Computed properties of Ti3CN2 (C2/c)

The starting structure is that of TiN (Fm-3m), with 1/3 of the N replaced by C in one ordered arrangement.

How was it computed?
The geometry is from PBEsol (Quantum ESPRESSO, 40 Ry cutoff) under symmetry constraints. Values from the machine-learned potential MACE-MPA-0 follow a separate relaxation.

Computing times, on virtual CPUs of a shared server
Method | k-points | One run
PBEsol (Quantum ESPRESSO) | 8×8×7 | 2.4 min on 8 CPUs
MACE-MPA-0 | n/a | under 1 s on 1 CPU
One run is the wall time to compute the 12-atom cell from scratch, at fixed geometry with those k-points, plus any analysis of its bands, orbitals and charges, which differs between methods.

The density of states is a broadened average over interpolated bands, and can be 20% or more from the value at the Fermi level itself. The formation energy's elemental references include diamond-cubic C.

Where are the atoms?
Monoclinic, C2/c (No. 15), with a = 5.188 Å, b = 8.978 Å, c = 5.187 Å, β = 109.6°
C 4e (0, 0.417, 1/4)
N 4e (0, 0.749, 1/4), 4e (0, 0.083, 1/4)
Ti 4d (1/4, 3/4, 0), 8f (0.247, 0.418, 0.003)

What does the calculation predict?
Property | Method and value
Formation energy (eV/atom) | PBEsol gives −1.649, MACE-MPA-0 gives −1.524
Volume per atom (Å³) | PBEsol gives 9.48, MACE-MPA-0 gives 9.68
Bulk modulus (GPa) | MACE-MPA-0 gives 284
Density of states within 0.4 eV of E_F (states/eV per atom) | PBEsol gives 0.33

It has no band gap in PBEsol, and the states at the Fermi level are mainly Ti d.

What has been measured?
A sample of this composition has been made, with a cell that fits Fm-3m (Kickinger, 2018).

What is known of its stability?
At 0 K, MACE-MPA-0 finds no imaginary vibration at the zone centre.